Computed properties of Ag3Pb (Fm-3m)

Ag3Pb was built from Na (Im-3m) by replacing Na by Li, then replacing Li by Pb, then replacing 75% of the Pb by Ag in an ordered pattern.

r2SCAN: meta-GGA DFT (VASP), gave the structure
PBE: plane-wave DFT (GPAW), relaxed for itself
SevenNet-l3i5: machine-learned potential, relaxed for itself
PBEsol: plane-wave DFT (VASP), relaxed for itself

Computing times, on virtual CPUs of a shared server
Method | k-points | One run
r2SCAN (VASP) | 8×8×8 | not given
r2SCAN (GPAW) | 8×8×8 | 1.8 min on 2 CPUs
PBE (GPAW) | 8×8×8 | 42 s on 2 CPUs
PBEsol (VASP) | 8×8×8 | not given
rSCAN (GPAW) | 8×8×8 | 2 min on 2 CPUs
SevenNet-l3i5 | n/a | under 1 s on 1 CPU
One run is the wall time to compute the 4-atom cell from scratch, at fixed geometry with those k-points, plus any analysis of its bands, orbitals and charges, which differs between methods.

A machine-learned potential finds that this structure, once disturbed, distorts and gains at least 37 meV per atom. The density of states is a broadened average over interpolated bands, and can be 20% or more from the value at the Fermi level itself.

The crystal is cubic (Fm-3m). Its primitive cell in POSCAR format:
Ag3Pb
1.0
0 -3.4278 3.4278
-3.4278 0 3.4278
0 -3.4278 -3.4278
Ag Pb
3 1
Direct
0 0 0
0.25 0.5 0.25
0.5 0 0.5
0.75 0.5 0.75

Property | Method and value
Formation energy (eV/atom) | r2SCAN gives 0.090, PBE gives 0.076, SevenNet-l3i5 gives 0.082, PBEsol gives 0.082
Volume per atom (Å³) | r2SCAN gives 20.14, PBE gives 20.75, SevenNet-l3i5 gives 20.87, PBEsol gives 19.28
Density of states within 0.4 eV of E_F (states/eV per atom) | r2SCAN gives 0.23, PBE gives 0.25, PBEsol gives 0.23

It has no band gap in r2SCAN.

At 0 K, PBE finds almost no stiffness against one strain. In r2SCAN it is unstable against its elements.